Relaxed structures: Pt5S3Se5Te2

The amount of Bi in Pt5S3Se5Te2 was varied, by putting it in place of one Se atom (site 5 of 5) in cells of 60 and 15 atoms. In each cell the atoms and the lattice relaxed.

Pt5S3Se5Te2 (P3m1), relaxed in optPBE-vdW (VASP):
{"group": "P3m1", "cell": {"a": 3.789, "c": 27.159}, "sites": [["Pt", "1b", "1/3", "2/3", 0.1736], ["Pt", "1b", "1/3", "2/3", 0.4209], ["Pt", "1b", "1/3", "2/3", 0.6179], ["Pt", "1b", "1/3", "2/3", 0.8033], ["Pt", "1b", "1/3", "2/3", 0.9887], ["S", "1a", 0, 0, 0.0319], ["S", "1a", 0, 0, 0.6612], ["S", "1a", 0, 0, 0.8465], ["Se", "1a", 0, 0, 0.4711], ["Se", "1c", "2/3", "1/3", 0.1237], ["Se", "1c", "2/3", "1/3", 0.57], ["Se", "1c", "2/3", "1/3", 0.7556], ["Se", "1c", "2/3", "1/3", 0.941], ["Te", "1a", 0, 0, 0.2296], ["Te", "1c", "2/3", "1/3", 0.3649]]}

Pt5S3Se5Te2 (P3m1), relaxed in LDA (GPAW) (doubtful: it relaxed to a cell whose proportions differ from the given one's by over 8%):
{"group": "P3m1", "cell": {"a": 3.737, "c": 23.836}, "sites": [["Pt", "1b", "1/3", "2/3", 0.1803], ["Pt", "1b", "1/3", "2/3", 0.4162], ["Pt", "1b", "1/3", "2/3", 0.6151], ["Pt", "1b", "1/3", "2/3", 0.8029], ["Pt", "1b", "1/3", "2/3", 0.9909], ["S", "1a", 0, 0, 0.0376], ["S", "1a", 0, 0, 0.662], ["S", "1a", 0, 0, 0.8496], ["Se", "1a", 0, 0, 0.4713], ["Se", "1c", "2/3", "1/3", 0.1254], ["Se", "1c", "2/3", "1/3", 0.5629], ["Se", "1c", "2/3", "1/3", 0.7508], ["Se", "1c", "2/3", "1/3", 0.9388], ["Te", "1a", 0, 0, 0.2404], ["Te", "1c", "2/3", "1/3", 0.3558]]}

Pt5S3Se5Te2 (P3m1), relaxed in HSE06+D3(BJ) (our DFT code) (doubtful: it relaxed to a cell whose proportions differ from the given one's by over 8%):
{"group": "P3m1", "cell": {"a": 3.718, "c": 23.992}, "sites": [["Pt", "1b", "1/3", "2/3", 0.1811], ["Pt", "1b", "1/3", "2/3", 0.4152], ["Pt", "1b", "1/3", "2/3", 0.614], ["Pt", "1b", "1/3", "2/3", 0.8029], ["Pt", "1b", "1/3", "2/3", 0.9919], ["S", "1a", 0, 0, 0.0387], ["S", "1a", 0, 0, 0.661], ["S", "1a", 0, 0, 0.8498], ["Se", "1a", 0, 0, 0.4698], ["Se", "1c", "2/3", "1/3", 0.1266], ["Se", "1c", "2/3", "1/3", 0.562], ["Se", "1c", "2/3", "1/3", 0.751], ["Se", "1c", "2/3", "1/3", 0.94], ["Te", "1a", 0, 0, 0.2414], ["Te", "1c", "2/3", "1/3", 0.3546]]}

Bi substituting for Se (site 5 of 5) in Pt5S3Se5Te2 (P3m1), 5% Bi, relaxed in r2SCAN+D3(BJ) (our DFT code):
{"group": "P3m1", "cell": {"a": 7.463, "c": 26.304}, "sites": [["Bi", "1a", 0, 0, 0.1169], ["Pt", "1b", "1/3", "2/3", 0.1751], ["Pt", "1b", "1/3", "2/3", 0.4237], ["Pt", "1b", "1/3", "2/3", 0.6172], ["Pt", "1b", "1/3", "2/3", 0.802], ["Pt", "1b", "1/3", "2/3", 0.9879], ["Pt", "3d", 0.3332, 0.1666, 0.802], ["Pt", "3d", 0.3333, 0.1666, 0.4216], ["Pt", "3d", 0.3334, 0.1667, 0.6172], ["Pt", "3d", 0.3336, 0.1668, 0.987], ["Pt", "3d", 0.3481, 0.1741, 0.1761], ["S", "1c", "2/3", "1/3", 0.0313], ["S", "1c", "2/3", "1/3", 0.6613], ["S", "1c", "2/3", "1/3", 0.846], ["S", "3d", 0.1651, 0.3303, 0.0313], ["S", "3d", 0.1666, 0.3332, 0.6611], ["S", "3d", 0.1667, 0.3333, 0.8459], ["Se", "1a", 0, 0, 0.5687], ["Se", "1a", 0, 0, 0.7537], ["Se", "1a", 0, 0, 0.9383], ["Se", "1c", "2/3", "1/3", 0.4723], ["Se", "3d", 0.0001, 0.5, 0.5687], ["Se", "3d", 0.0005, 0.5003, 0.939], ["Se", "3d", 0.1654, 0.3308, 0.4731], ["Se", "3d", 0.5, 0.0001, 0.7537], ["Se", "3d", 0.5007, 0.0014, 0.1248], ["Te", "1a", 0, 0, 0.3648], ["Te", "1c", "2/3", "1/3", 0.2498], ["Te", "3d", 0.0043, 0.5021, 0.3653], ["Te", "3d", 0.1641, 0.3282, 0.2304]]}

Bi substituting for Se (site 5 of 5) in Pt5S3Se5Te2 (P3m1), 5% Bi, relaxed in rVV10 (our DFT code):
{"group": "P3m1", "cell": {"a": 7.642, "c": 26.179}, "sites": [["Bi", "1a", 0, 0, 0.1189], ["Pt", "1b", "1/3", "2/3", 0.1784], ["Pt", "1b", "1/3", "2/3", 0.4217], ["Pt", "1b", "1/3", "2/3", 0.6157], ["Pt", "1b", "1/3", "2/3", 0.8016], ["Pt", "1b", "1/3", "2/3", 0.9883], ["Pt", "3d", 0.3331, 0.1666, 0.8016], ["Pt", "3d", 0.3332, 0.1666, 0.4196], ["Pt", "3d", 0.3336, 0.1668, 0.6158], ["Pt", "3d", 0.3337, 0.1668, 0.9874], ["Pt", "3d", 0.3477, 0.1738, 0.18], ["S", "1c", "2/3", "1/3", 0.0327], ["S", "1c", "2/3", "1/3", 0.6609], ["S", "1c", "2/3", "1/3", 0.8465], ["S", "3d", 0.1651, 0.3302, 0.0326], ["S", "3d", 0.1666, 0.3332, 0.6606], ["S", "3d", 0.1667, 0.3333, 0.8464], ["Se", "1a", 0, 0, 0.5661], ["Se", "1a", 0, 0, 0.752], ["Se", "1a", 0, 0, 0.9374], ["Se", "1c", "2/3", "1/3", 0.4715], ["Se", "3d", 0.0004, 0.5002, 0.9382], ["Se", "3d", 0.1656, 0.3313, 0.4723], ["Se", "3d", 0.5, 0, 0.5661], ["Se", "3d", 0.5001, 0.0001, 0.7521], ["Se", "3d", 0.5013, 0.0026, 0.1273], ["Te", "1a", 0, 0, 0.3617], ["Te", "1c", "2/3", "1/3", 0.256], ["Te", "3d", 0.0034, 0.5017, 0.3619], ["Te", "3d", 0.1646, 0.3293, 0.235]]}

Bi substituting for Se (site 5 of 5) in Pt5S3Se5Te2 (P3m1), 5% Bi, relaxed in optPBE-vdW (VASP):
{"group": "P3m1", "cell": {"a": 7.575, "c": 27.231}, "sites": [["Bi", "1a", 0, 0, 0.1176], ["Pt", "1b", "1/3", "2/3", 0.1755], ["Pt", "1b", "1/3", "2/3", 0.4234], ["Pt", "1b", "1/3", "2/3", 0.6169], ["Pt", "1b", "1/3", "2/3", 0.802], ["Pt", "1b", "1/3", "2/3", 0.988], ["Pt", "3d", 0.3332, 0.1666, 0.802], ["Pt", "3d", 0.3333, 0.1667, 0.4218], ["Pt", "3d", 0.3334, 0.1667, 0.6169], ["Pt", "3d", 0.3335, 0.1668, 0.9871], ["Pt", "3d", 0.3482, 0.1741, 0.1761], ["S", "1c", "2/3", "1/3", 0.0306], ["S", "1c", "2/3", "1/3", 0.6602], ["S", "1c", "2/3", "1/3", 0.8452], ["S", "3d", 0.165, 0.33, 0.0306], ["S", "3d", 0.1666, 0.3332, 0.6601], ["S", "3d", 0.1666, 0.3333, 0.8451], ["Se", "1a", 0, 0, 0.5692], ["Se", "1a", 0, 0, 0.7543], ["Se", "1a", 0, 0, 0.9391], ["Se", "1c", "2/3", "1/3", 0.4717], ["Se", "3d", 0.0001, 0.5, 0.5691], ["Se", "3d", 0.0006, 0.5003, 0.9397], ["Se", "3d", 0.1657, 0.3314, 0.4724], ["Se", "3d", 0.5, 0.0001, 0.7544], ["Se", "3d", 0.5005, 0.0009, 0.1257], ["Te", "1a", 0, 0, 0.366], ["Te", "1c", "2/3", "1/3", 0.2488], ["Te", "3d", 0.0033, 0.5016, 0.3663], ["Te", "3d", 0.164, 0.328, 0.2299]]}

Bi substituting for Se (site 5 of 5) in Pt5S3Se5Te2 (P3m1), 5% Bi, relaxed in HSE06+D3(BJ) (our DFT code) (doubtful: it relaxed to a cell whose proportions differ from the given one's by over 8%):
{"group": "P3m1", "cell": {"a": 7.445, "c": 24.047}, "sites": [["Bi", "1a", 0, 0, 0.1216], ["Pt", "1b", "1/3", "2/3", 0.1827], ["Pt", "1b", "1/3", "2/3", 0.4181], ["Pt", "1b", "1/3", "2/3", 0.6136], ["Pt", "1b", "1/3", "2/3", 0.8014], ["Pt", "1b", "1/3", "2/3", 0.9897], ["Pt", "3d", 0.3325, 0.1663, 0.4157], ["Pt", "3d", 0.3332, 0.1666, 0.8014], ["Pt", "3d", 0.3338, 0.1669, 0.6137], ["Pt", "3d", 0.3338, 0.1669, 0.9892], ["Pt", "3d", 0.3481, 0.1741, 0.1856], ["S", "1c", "2/3", "1/3", 0.0365], ["S", "1c", "2/3", "1/3", 0.6607], ["S", "1c", "2/3", "1/3", 0.8482], ["S", "3d", 0.1661, 0.3321, 0.0361], ["S", "3d", 0.1665, 0.333, 0.6603], ["S", "3d", 0.1667, 0.3334, 0.848], ["Se", "1a", 0, 0, 0.5618], ["Se", "1a", 0, 0, 0.7498], ["Se", "1a", 0, 0, 0.9372], ["Se", "1c", "2/3", "1/3", 0.4698], ["Se", "3d", 0.1655, 0.3309, 0.4706], ["Se", "3d", 0.5, 0.0001, 0.5619], ["Se", "3d", 0.5001, 0.0002, 0.7498], ["Se", "3d", 0.5001, 0.0002, 0.9378], ["Se", "3d", 0.5016, 0.0031, 0.1296], ["Te", "1a", 0, 0, 0.3554], ["Te", "1c", "2/3", "1/3", 0.2611], ["Te", "3d", 0.0028, 0.5014, 0.3559], ["Te", "3d", 0.1657, 0.3313, 0.2418]]}

Bi substituting for Se (site 5 of 5) in Pt5S3Se5Te2 (P3m1), 20% Bi, relaxed in r2SCAN+D3(BJ) (our DFT code):
15
Lattice="1.8823 -3.2602 0 -3.7645 0 0 0 0 -25.7313" pbc="T T T"
Pt -1.882 -1.087 -25.381
Se 0 -2.173 -24.12
S 0 0 -21.737
Pt -1.882 -1.087 -20.598
Se 0 -2.173 -19.343
S 0 0 -16.953
Pt -1.882 -1.087 -15.812
Se 0 -2.173 -14.555
Se 0 0 -12.046
Pt -1.882 -1.087 -10.717
Te 0 -2.173 -9.257
Te 0 0 -6.406
Pt -1.882 -1.087 -4.902
Bi 0 -2.173 -3.219
S 0 0 -0.807

Bi substituting for Se (site 5 of 5) in Pt5S3Se5Te2 (P3m1), 20% Bi, relaxed in rVV10 (our DFT code):
15
Lattice="1.9233 -3.3312 0 -3.8466 0 0 0 0 -26.0117" pbc="T T T"
Pt -1.923 -1.11 -25.622
Se 0 -2.221 -24.332
S 0 0 -21.963
Pt -1.923 -1.11 -20.801
Se 0 -2.221 -19.517
S 0 0 -17.15
Pt -1.923 -1.11 -15.985
Se 0 -2.221 -14.699
Se 0 0 -12.241
Pt -1.923 -1.11 -10.884
Te 0 -2.221 -9.388
Te 0 0 -6.511
Pt -1.923 -1.11 -4.967
Bi 0 -2.221 -3.24
S 0 0 -0.793

Bi substituting for Se (site 5 of 5) in Pt5S3Se5Te2 (P3m1), 20% Bi, relaxed in optPBE-vdW (VASP):
15
Lattice="1.911 -3.31 0 -3.822 0 0 0 0 -26.5289" pbc="T T T"
Pt -1.911 -1.103 -26.186
Se 0 -2.207 -24.899
S 0 0 -22.398
Pt -1.911 -1.103 -21.239
Se 0 -2.207 -19.959
S 0 0 -17.449
Pt -1.911 -1.103 -16.289
Se 0 -2.207 -15.006
Se 0 0 -12.394
Pt -1.911 -1.103 -11.04
Te 0 -2.207 -9.552
Te 0 0 -6.593
Pt -1.911 -1.103 -5.055
Bi 0 -2.207 -3.338
S 0 0 -0.834

Bi substituting for Se (site 5 of 5) in Pt5S3Se5Te2 (P3m1), 20% Bi, relaxed in LDA (GPAW):
15
Lattice="1.877 -3.251 0 -3.7539 0 0 0 0 -24.1573" pbc="T T T"
Pt -1.877 -1.084 -23.763
Se 0 -2.167 -22.521
S 0 0 -20.408
Pt -1.877 -1.084 -19.304
Se 0 -2.167 -18.068
S 0 0 -15.965
Pt -1.877 -1.084 -14.856
Se 0 -2.167 -13.622
Se 0 0 -11.432
Pt -1.877 -1.084 -10.131
Te 0 -2.167 -8.696
Te 0 0 -6.119
Pt -1.877 -1.084 -4.659
Bi 0 -2.167 -2.991
S 0 0 -0.723

Bi substituting for Se (site 5 of 5) in Pt5S3Se5Te2 (P3m1), 20% Bi, relaxed in HSE06+D3(BJ) (our DFT code):
15
Lattice="1.8672 -3.2341 0 -3.7344 0 0 0 0 -24.2051" pbc="T T T"
Pt -1.867 -1.078 -23.841
Se 0 -2.156 -22.6
S 0 0 -20.459
Pt -1.867 -1.078 -19.343
Se 0 -2.156 -18.107
S 0 0 -15.969
Pt -1.867 -1.078 -14.851
Se 0 -2.156 -13.613
Se 0 0 -11.415
Pt -1.867 -1.078 -10.118
Te 0 -2.156 -8.671
Te 0 0 -6.17
Pt -1.867 -1.078 -4.694
Bi 0 -2.156 -3.025
S 0 0 -0.766
